Relaxed structures: SnO

One point defect at a time was put into SnO: O vacancy; Sn vacancy; Sn interstitial. The perfect cell has 32 atoms. Its lattice was held, and the atoms relaxed.

SnO (P4/nmm), relaxed in PBE+D3 (CP2K):
{"group": "P4/nmm", "origin": 2, "cell": {"a": 3.894, "c": 4.896}, "sites": [["O", "2a", 0.25, 0.75, 0], ["Sn", "2c", 0.25, 0.25, 0.7618]]}

A neutral O vacancy in SnO (P4/nmm), 32-atom cell, relaxed in PBE+D3(BJ) (VASP):
{"group": "I-42m", "cell": {"a": 10.854, "c": 9.493}, "sites": [["O", "2b", 0, 0, 0.5], ["O", "4c", 0, 0.5, 0], ["O", "8f", 0, 0.2506, 0], ["O", "8g", 0, 0.2499, 0.5], ["O", "8i", 0.2492, 0.2492, 0.0019], ["Sn", "8i", 0.122, 0.122, 0.1215], ["Sn", "8i", 0.1256, 0.1256, 0.6226], ["Sn", "16j", 0.1249, 0.3736, 0.3772]]}

A neutral O vacancy in SnO (P4/nmm), 32-atom cell, relaxed in PBE+D3 (CP2K):
{"group": "I-42m", "cell": {"a": 11.014, "c": 9.792}, "sites": [["O", "2b", 0, 0, 0.5], ["O", "4c", 0, 0.5, 0], ["O", "8f", 0, 0.2506, 0], ["O", "8g", 0, 0.2499, 0.5], ["O", "8i", 0.2493, 0.2493, 0.0016], ["Sn", "8i", 0.1216, 0.1216, 0.1178], ["Sn", "8i", 0.1257, 0.1257, 0.6192], ["Sn", "16j", 0.1248, 0.3736, 0.3805]]}

A neutral Sn vacancy in SnO (P4/nmm), 32-atom cell, relaxed in PBE+D3 (CP2K):
{"group": "I4mm", "cell": {"a": 11.014, "c": 9.792}, "sites": [["O", "8c", 0.1257, 0.1257, 0.6297], ["O", "8c", 0.1367, 0.1367, 0.1362], ["O", "16e", 0.1217, 0.3774, 0.6195], ["Sn", "2a", 0, 0, 0.5127], ["Sn", "4b", 0, 0.5, 0.0025], ["Sn", "8c", 0.2478, 0.2478, 0.0091], ["Sn", "8d", 0, 0.243, 0.2381], ["Sn", "8d", 0, 0.2567, 0.7428]]}

A neutral Sn interstitial in SnO (P4/nmm), 32-atom cell, relaxed in PBE+D3(BJ) (VASP):
{"group": "C2", "cell": {"a": 14.42, "b": 10.854, "c": 9.493, "beta": 131.17}, "sites": [["O", "4c", 0.0097, 0.4921, 0.2583], ["O", "4c", 0.0179, 0.7354, 0.7723], ["O", "4c", 0.0196, 0.9852, 0.7623], ["O", "4c", 0.0244, 0.2464, 0.2687], ["O", "4c", 0.2224, 0.7831, 0.509], ["O", "4c", 0.2263, 0.2273, 0.9468], ["O", "4c", 0.2351, 0.4822, 0.9765], ["O", "4c", 0.2462, 0.0294, 0.4913], ["Sn", "2b", 0, 0.0175, 0.5], ["Sn", "4c", 0.1062, 0.3697, 0.7271], ["Sn", "4c", 0.1145, 0.6255, 0.4968], ["Sn", "4c", 0.1162, 0.8935, 0.2517], ["Sn", "4c", 0.1166, 0.1169, 0.9834], ["Sn", "4c", 0.1235, 0.607, 0.0021], ["Sn", "4c", 0.1266, 0.3807, 0.2381], ["Sn", "4c", 0.1572, 0.841, 0.7978], ["Sn", "4c", 0.1781, 0.1758, 0.5538]]}

A neutral Sn interstitial in SnO (P4/nmm), 32-atom cell, relaxed in PBE+D3 (CP2K):
{"group": "C2", "cell": {"a": 14.738, "b": 11.014, "c": 9.792, "beta": 131.64}, "sites": [["O", "4c", 0.0088, 0.4921, 0.2567], ["O", "4c", 0.0195, 0.9855, 0.7572], ["O", "4c", 0.0203, 0.7354, 0.7758], ["O", "4c", 0.0268, 0.2468, 0.2716], ["O", "4c", 0.2206, 0.7836, 0.5061], ["O", "4c", 0.2242, 0.2258, 0.9457], ["O", "4c", 0.2354, 0.4802, 0.9754], ["O", "4c", 0.2477, 0.0303, 0.4965], ["Sn", "2b", 0, 0.0172, 0.5], ["Sn", "4c", 0.1049, 0.3681, 0.7289], ["Sn", "4c", 0.1129, 0.6267, 0.49], ["Sn", "4c", 0.1144, 0.1158, 0.9763], ["Sn", "4c", 0.1156, 0.8957, 0.2575], ["Sn", "4c", 0.1257, 0.6056, 0.0005], ["Sn", "4c", 0.1286, 0.3824, 0.2443], ["Sn", "4c", 0.1579, 0.8411, 0.8006], ["Sn", "4c", 0.1778, 0.1764, 0.5535]]}
